Relaxed structures: Mg3Hf2TiN6

The outermost plane of Mg on both faces of a (100) film of Mg3Hf2TiN6 was replaced by Ca, Mn or Zn. The film has 24 atoms in its cell. They relaxed, at the in-plane lattice that an earlier step gave it.

A (100) film of Mg3Hf2TiN6, about 13 Å thick (on the ordered crystal's own axes), relaxed in PBEsol:
24
Lattice="3.1187 0 0 0 6.2105 0 0 0 24.0465" pbc="T T F"
N 1.559 1.453 6.507
Hf 0 0.004 6.622
Mg 0 3.023 6.586
N 1.559 4.656 6.648
Mg 1.559 1.502 8.743
Ti 1.559 4.553 8.662
N 0 6.079 8.662
N 0 3.189 8.753
N 1.559 4.591 10.817
N 1.559 1.553 10.941
Hf 0 3.115 10.919
Mg 0 6.156 10.856
Hf 1.559 1.453 13.128
N 0 3.015 13.106
Mg 1.559 4.622 13.19
N 0 6.187 13.229
N 1.559 1.378 15.293
Mg 0 3.065 15.303
Ti 0 0.015 15.385
N 1.559 4.699 15.385
Hf 1.559 4.563 17.424
N 0 6.122 17.398
Mg 1.559 1.545 17.461
N 0 3.115 17.54

A (100) film of Mg3Hf2TiN6, about 13 Å thick (on the ordered crystal's own axes), with Ca for the outermost Mg, relaxed in PBEsol:
24
Lattice="3.1187 0 0 0 6.2105 0 0 0 24.0338" pbc="T T F"
Ca 0 3.046 6.258
N 1.559 1.363 6.441
N 1.559 4.7 6.658
Hf 0 6.191 6.66
Mg 1.559 1.516 8.723
N 0 3.196 8.735
Ti 1.559 4.542 8.669
N 0 6.094 8.685
N 1.559 4.587 10.811
N 1.559 1.555 10.937
Hf 0 3.11 10.913
Mg 0 6.158 10.851
Hf 1.559 1.458 13.121
N 0 3.013 13.097
Mg 1.559 4.62 13.183
N 0 6.191 13.222
N 1.559 1.371 15.299
Mg 0 3.051 15.31
N 1.559 4.684 15.349
Ti 0 0.026 15.365
Hf 1.559 4.587 17.374
N 0 6.078 17.376
N 0 3.205 17.593
Ca 1.559 1.522 17.776

A (100) film of Mg3Hf2TiN6, about 13 Å thick (on the ordered crystal's own axes), with Mn for the outermost Mg, spin-polarized, relaxed in PBEsol:
24
Lattice="3.1187 0 0 0 6.2105 0 0 0 24.0338" pbc="T T F"
N 1.559 1.536 6.545
Hf 0 0.001 6.623
N 1.559 4.63 6.579
Mn 0 3.074 6.678
N 0 3.159 8.745
Ti 1.559 4.547 8.693
N 0 6.074 8.651
Mg 1.559 1.494 8.758
N 1.559 4.596 10.815
N 1.559 1.543 10.937
Hf 0 3.105 10.912
Mg 0 6.152 10.862
Hf 1.559 1.463 13.122
N 0 3.024 13.096
Mg 1.559 4.626 13.172
N 0 6.182 13.219
Ti 0 0.02 15.341
N 1.559 1.409 15.289
Mg 0 3.074 15.276
N 1.559 4.704 15.383
Mn 1.559 1.493 17.356
Hf 1.559 4.567 17.411
N 0 3.032 17.489
N 0 6.148 17.455

A (100) film of Mg3Hf2TiN6, about 13 Å thick (on the ordered crystal's own axes), with Zn for the outermost Mg, relaxed in PBEsol:
24
Lattice="3.1187 0 0 0 6.2105 0 0 0 24.0338" pbc="T T F"
N 1.559 1.476 6.506
Hf 0 0.013 6.602
Zn 0 2.968 6.642
N 1.559 4.689 6.637
Ti 1.559 4.545 8.628
N 0 6.078 8.642
Mg 1.559 1.496 8.746
N 0 3.181 8.754
N 1.559 4.592 10.809
Mg 0 6.152 10.845
N 1.559 1.551 10.936
Hf 0 3.122 10.919
Hf 1.559 1.445 13.115
N 0 3.017 13.097
Mg 1.559 4.626 13.188
N 0 6.186 13.225
N 1.559 1.386 15.28
Mg 0 3.071 15.288
Ti 0 0.023 15.406
N 1.559 4.7 15.392
Zn 1.559 1.6 17.392
Hf 1.559 4.555 17.432
N 0 6.089 17.396
N 0 3.092 17.528
